Relaxed structures: Hf6CN

In Hf6CN, one Hf atom in 24 was replaced by Ti, Zr or Pb. All runs used one cell of 32 atoms, in which the atoms and the lattice relaxed.

Hf6CN (P-31c), relaxed in PBEsol:
{"group": "P-31c", "cell": {"a": 5.557, "c": 10.363}, "sites": [["C", "2d", "1/3", "2/3", 0.75], ["Hf", "12i", 0.011, 0.3326, 0.6236], ["N", "2b", 0, 0, 0]]}

Hf6CN (P-31c), relaxed in HSE06:
{"group": "P-31c", "cell": {"a": 5.62, "c": 10.45}, "sites": [["C", "2d", "1/3", "2/3", 0.75], ["Hf", "12i", 0.0129, 0.3327, 0.624], ["N", "2b", 0, 0, 0]]}

Hf6CN (P-31c), relaxed in HSE03:
{"group": "P-31c", "cell": {"a": 5.62, "c": 10.456}, "sites": [["C", "2c", "1/3", "2/3", 0.25], ["Hf", "12i", 0.0129, 0.3327, 0.124], ["N", "2b", 0, 0, 0]]}

Ti substituting for Hf in Hf6CN (P-31c), 1 in 24, relaxed in r2SCAN:
32
Lattice="5.6085 0.0004 0.0011 -2.8039 4.8268 -0.013 0.0041 -0.0537 20.8119" pbc="T T T"
N 0.011 0.045 0.044
Ti -0.779 1.605 1.284
Hf 1.857 3.288 1.294
Hf -0.945 4.784 1.272
C -0.019 3.163 2.542
Hf 0.841 1.553 3.873
Hf -1.851 3.212 3.869
Hf 0.959 4.73 3.873
N 2.794 4.77 5.162
Hf 1.828 0.013 6.462
Hf 4.642 1.51 6.468
Hf 1.936 3.176 6.467
C 2.803 1.56 7.784
Hf 3.768 0.013 9.112
Hf 0.959 1.513 9.094
Hf 3.661 3.183 9.097
N 2.801 4.794 10.388
Hf -0.86 1.578 11.693
Hf 1.842 3.245 11.694
Hf -0.97 4.746 11.676
C 0.001 3.203 13.005
Hf 0.863 1.587 14.326
Hf -1.841 3.254 14.315
Hf 0.972 4.753 14.326
N 0.006 -0.017 15.626
Hf 1.843 0.027 16.914
Hf 4.648 1.532 16.928
Hf 1.951 3.204 16.912
C 2.797 1.583 18.236
Hf 0.954 1.546 19.548
Hf 3.673 3.195 19.539
Hf 3.79 0.057 19.573

Ti substituting for Hf in Hf6CN (P-31c), 1 in 24, relaxed in PBEsol:
32
Lattice="5.5582 0.0006 0.0004 -2.7786 4.7854 -0.0144 0.0013 -0.0611 20.67" pbc="T T T"
N 0.01 0.052 0.046
Ti -0.776 1.591 1.268
Hf 1.845 3.259 1.281
Hf -0.931 4.747 1.26
C -0.018 3.131 2.522
Hf 0.838 1.532 3.845
Hf -1.837 3.174 3.842
Hf 0.948 4.686 3.848
N 2.769 4.724 5.123
Hf 1.812 0.002 6.415
Hf 4.601 1.494 6.418
Hf 1.912 3.142 6.416
C 2.777 1.542 7.729
Hf 0.948 1.498 9.035
Hf 3.634 3.15 9.036
Hf 3.732 0.004 9.051
N 2.775 4.748 10.315
Hf -0.861 1.559 11.609
Hf 1.825 3.209 11.608
Hf -0.961 4.705 11.593
C -0.001 3.168 12.915
Hf 0.859 1.568 14.232
Hf -1.828 3.217 14.221
Hf 0.96 4.712 14.228
N 0.003 -0.021 15.521
Hf 1.825 0.022 16.797
Hf 4.605 1.52 16.808
Hf 1.924 3.174 16.794
C 2.771 1.569 18.112
Hf 3.75 0.05 19.443
Hf 0.942 1.533 19.418
Hf 3.643 3.168 19.41

Ti substituting for Hf in Hf6CN (P-31c), 1 in 24, relaxed in HSE06:
32
Lattice="5.6239 0.0004 0.0021 -2.8116 4.8349 -0.0151 0.0076 -0.0607 20.8408" pbc="T T T"
N 0.014 0.054 0.049
Ti -0.763 1.608 1.289
Hf 1.864 3.295 1.298
Hf -0.946 4.787 1.271
C -0.019 3.154 2.537
Hf 0.837 1.545 3.876
Hf -1.854 3.216 3.872
Hf 0.96 4.726 3.874
N 2.796 4.768 5.166
Hf 1.828 0.014 6.468
Hf 4.653 1.502 6.475
Hf 1.944 3.173 6.477
C 2.813 1.555 7.794
Hf 3.779 0.012 9.126
Hf 0.964 1.505 9.103
Hf 3.663 3.183 9.109
N 2.807 4.797 10.401
Hf -0.853 1.579 11.709
Hf 1.846 3.25 11.711
Hf -0.975 4.748 11.688
C 0.002 3.21 13.022
Hf 0.862 1.591 14.345
Hf -1.842 3.263 14.331
Hf 0.981 4.755 14.347
N 0.011 -0.014 15.649
Hf 1.852 0.027 16.937
Hf 1.971 3.208 16.936
Hf 4.662 1.53 16.957
C 2.806 1.579 18.263
Hf 3.81 0.061 19.604
Hf 0.963 1.546 19.575
Hf 3.679 3.197 19.565

Zr substituting for Hf in Hf6CN (P-31c), 1 in 24, relaxed in r2SCAN:
32
Lattice="5.6061 -0.002 -0.0006 -2.8048 4.8637 0.0053 -0.0022 0.0217 20.8833" pbc="T T T"
Zr -0.877 1.62 1.294
Hf 1.825 3.306 1.296
Hf -0.986 4.805 1.303
C -0.001 3.262 2.628
Hf 0.874 1.635 3.935
Hf -1.839 3.325 3.941
Hf 0.97 4.815 3.943
N 0 0.023 5.229
Hf 1.831 0.075 6.522
Hf 4.64 1.576 6.522
Hf 1.936 3.262 6.525
C 2.803 1.637 7.837
Hf 3.776 0.072 9.148
Hf 0.966 1.573 9.153
Hf 3.669 3.258 9.155
N 0 0.014 10.443
Hf -0.869 1.629 11.737
Hf 1.834 3.316 11.739
Hf -0.974 4.817 11.743
C -0.003 3.25 13.054
Hf 0.865 1.626 14.366
Hf -1.839 3.314 14.371
Hf 0.97 4.812 14.368
N 2.799 4.87 15.662
Hf 4.639 1.567 16.949
Hf 1.829 0.069 16.952
Hf 1.933 3.253 16.956
C 2.805 1.628 18.266
Hf 3.772 0.059 19.578
Hf 0.97 1.562 19.583
Hf 3.665 3.254 19.581
N 2.801 4.863 20.871

Zr substituting for Hf in Hf6CN (P-31c), 1 in 24, relaxed in PBEsol:
32
Lattice="5.5574 -0.0016 -0.0005 -2.7801 4.8196 0.0048 -0.0018 0.0197 20.7382" pbc="T T T"
Zr -0.873 1.604 1.282
Hf 1.813 3.271 1.283
Hf -0.975 4.765 1.29
C -0.002 3.23 2.607
Hf 0.87 1.619 3.91
Hf -1.826 3.289 3.915
Hf 0.959 4.775 3.917
N 0 0.021 5.191
Hf 1.818 0.069 6.472
Hf 4.603 1.564 6.473
Hf 1.915 3.232 6.475
C 2.778 1.621 7.782
Hf 3.74 0.066 9.088
Hf 0.955 1.562 9.092
Hf 3.642 3.228 9.093
N 0 0.012 10.371
Hf -0.865 1.614 11.652
Hf 1.822 3.281 11.654
Hf -0.963 4.776 11.657
C -0.002 3.221 12.963
Hf 0.863 1.611 14.27
Hf -1.825 3.279 14.274
Hf 0.96 4.773 14.272
N 2.776 4.826 15.554
Hf 1.816 0.062 16.832
Hf 4.602 1.556 16.83
Hf 1.913 3.223 16.835
C 2.781 1.613 18.141
Hf 3.737 0.055 19.447
Hf 0.959 1.552 19.452
Hf 3.64 3.224 19.45
N 2.776 4.819 20.728

Zr substituting for Hf in Hf6CN (P-31c), 1 in 24, relaxed in HSE06:
32
Lattice="5.6191 -0.0021 -0.0012 -2.8114 4.874 0.0044 -0.0045 0.0166 20.9132" pbc="T T T"
Zr -0.869 1.625 1.294
Hf 1.828 3.319 1.298
Hf -0.989 4.812 1.305
C -0.003 3.261 2.627
Hf 0.868 1.634 3.937
Hf -1.842 3.332 3.944
Hf 0.973 4.816 3.942
N -0.003 0.019 5.235
Hf 1.831 0.075 6.53
Hf 4.646 1.571 6.53
Hf 1.945 3.265 6.532
C 2.807 1.636 7.847
Hf 3.786 0.072 9.159
Hf 0.97 1.568 9.163
Hf 3.67 3.26 9.165
N -0.001 0.01 10.458
Hf -0.867 1.63 11.754
Hf 1.834 3.325 11.756
Hf -0.98 4.819 11.759
C -0.005 3.254 13.072
Hf 0.861 1.627 14.386
Hf -1.842 3.322 14.391
Hf 0.973 4.814 14.388
N 2.804 4.878 15.684
Hf 1.829 0.072 16.978
Hf 4.645 1.564 16.974
Hf 1.942 3.258 16.982
C 2.812 1.63 18.293
Hf 3.781 0.063 19.608
Hf 0.973 1.56 19.612
Hf 3.667 3.259 19.612
N 2.806 4.875 20.904

Pb substituting for Hf in Hf6CN (P-31c), 1 in 24, relaxed in r2SCAN:
32
Lattice="5.5903 -0.0123 0.0044 -2.8057 4.8963 0.0454 0.0168 0.2059 20.8967" pbc="T T T"
Hf 1.759 3.322 1.336
Hf -1.044 4.897 1.319
Pb 4.511 1.706 1.383
C 0.002 3.544 2.722
Hf 0.853 1.814 3.943
Hf 3.818 0.119 3.994
Hf -1.843 3.456 4.028
N 0.053 0.139 5.242
Hf 1.855 0.247 6.533
Hf -0.938 1.715 6.524
Hf 1.923 3.416 6.579
C 2.833 1.8 7.867
Hf 3.788 0.202 9.159
Hf 0.995 1.696 9.186
Hf 3.69 3.404 9.201
N 0.019 0.13 10.452
Hf -0.864 1.744 11.753
Hf 1.831 3.443 11.769
Hf -0.969 4.949 11.801
C 0.001 3.354 13.09
Hf 0.886 1.72 14.384
Hf -1.826 3.426 14.407
Hf 0.978 4.91 14.407
N 2.798 4.978 15.708
Hf 4.624 1.62 16.978
Hf 1.927 3.342 16.991
Hf -0.967 5.018 16.999
C 2.76 1.676 18.297
Hf 0.949 1.607 19.597
Hf 3.736 3.266 19.552
Hf 1.005 5.018 19.609
N 2.883 4.759 20.828

Pb substituting for Hf in Hf6CN (P-31c), 1 in 24, relaxed in PBEsol:
32
Lattice="5.5438 -0.011 0.007 -2.7813 4.8502 0.043 0.0264 0.2007 20.7758" pbc="T T T"
Hf 1.748 3.292 1.33
Hf -1.032 4.848 1.301
Pb 4.477 1.687 1.373
C 0.005 3.507 2.713
Hf 0.862 1.791 3.925
Hf 3.784 0.124 3.979
Hf -1.827 3.417 4.005
N 0.055 0.14 5.216
Hf 1.848 0.237 6.496
Hf -0.92 1.704 6.489
Hf 1.913 3.383 6.543
C 2.815 1.777 7.824
Hf 3.76 0.192 9.112
Hf 0.988 1.687 9.134
Hf -1.876 3.384 9.144
N 0.025 0.128 10.393
Hf -0.853 1.727 11.683
Hf 1.827 3.406 11.701
Hf -0.95 4.906 11.728
C 0.008 3.323 13.012
Hf 0.885 1.701 14.301
Hf -1.809 3.386 14.322
Hf 0.971 4.87 14.326
N 2.779 4.927 15.617
Hf 4.596 1.609 16.876
Hf 1.912 3.307 16.888
Hf -0.95 4.965 16.893
C 2.745 1.657 18.183
Hf 3.72 3.232 19.436
Hf 0.943 1.597 19.49
Hf 0.998 4.961 19.497
N 2.863 4.726 20.706

Pb substituting for Hf in Hf6CN (P-31c), 1 in 24, relaxed in HSE06:
32
Lattice="5.6052 -0.0152 0.0034 -2.8157 4.9088 0.0471 0.013 0.2112 20.9265" pbc="T T T"
Hf 1.777 0.017 1.278
Hf 1.764 3.346 1.34
Pb 4.553 1.724 1.388
C -0.017 3.544 2.714
Hf 0.846 1.822 3.948
Hf 3.839 0.101 3.99
Hf -1.852 3.465 4.037
N 0.056 0.141 5.246
Hf 1.856 0.254 6.539
Hf 4.655 1.7 6.531
Hf 1.93 3.424 6.587
C 2.836 1.806 7.877
Hf 3.794 0.207 9.171
Hf 0.995 1.688 9.198
Hf 3.688 3.408 9.217
N 0.012 0.126 10.467
Hf -0.865 1.748 11.769
Hf 1.824 3.453 11.786
Hf -0.982 4.958 11.818
C -0.008 3.363 13.112
Hf 0.876 1.726 14.403
Hf -1.836 3.444 14.428
Hf 0.975 4.913 14.431
N 2.8 4.993 15.732
Hf 4.631 1.621 17.009
Hf 1.941 3.347 17.02
Hf -0.975 5.028 17.027
C 2.764 1.666 18.325
Hf 0.953 1.63 19.615
Hf 3.707 3.273 19.588
Hf 1.015 5.039 19.645
N 2.899 4.789 20.866

Pb substituting for Hf in Hf6CN (P-31c), 1 in 24, relaxed in HSE03:
32
Lattice="5.6057 -0.0141 0.0039 -2.815 4.909 0.0467 0.0148 0.2104 20.9406" pbc="T T T"
Hf 1.772 0.009 1.278
Hf 1.764 3.344 1.34
Pb 4.545 1.723 1.39
C -0.01 3.546 2.719
Hf 3.838 0.106 3.996
Hf 0.85 1.822 3.952
Hf -1.849 3.469 4.039
N 0.056 0.142 5.251
Hf 1.857 0.253 6.545
Hf 4.658 1.702 6.538
Hf 1.933 3.425 6.592
C 2.837 1.805 7.883
Hf 3.797 0.207 9.178
Hf 0.997 1.692 9.205
Hf 3.691 3.41 9.223
N 0.015 0.128 10.474
Hf -0.863 1.749 11.777
Hf 1.828 3.455 11.794
Hf -0.978 4.958 11.825
C -0.004 3.363 13.119
Hf 0.879 1.726 14.413
Hf -1.833 3.442 14.438
Hf 0.977 4.915 14.44
N 2.802 4.992 15.742
Hf 4.632 1.621 17.017
Hf 1.94 3.348 17.029
Hf -0.974 5.031 17.037
C 2.766 1.671 18.336
Hf 0.953 1.624 19.632
Hf 3.717 3.273 19.6
Hf 1.014 5.038 19.655
N 2.895 4.787 20.876
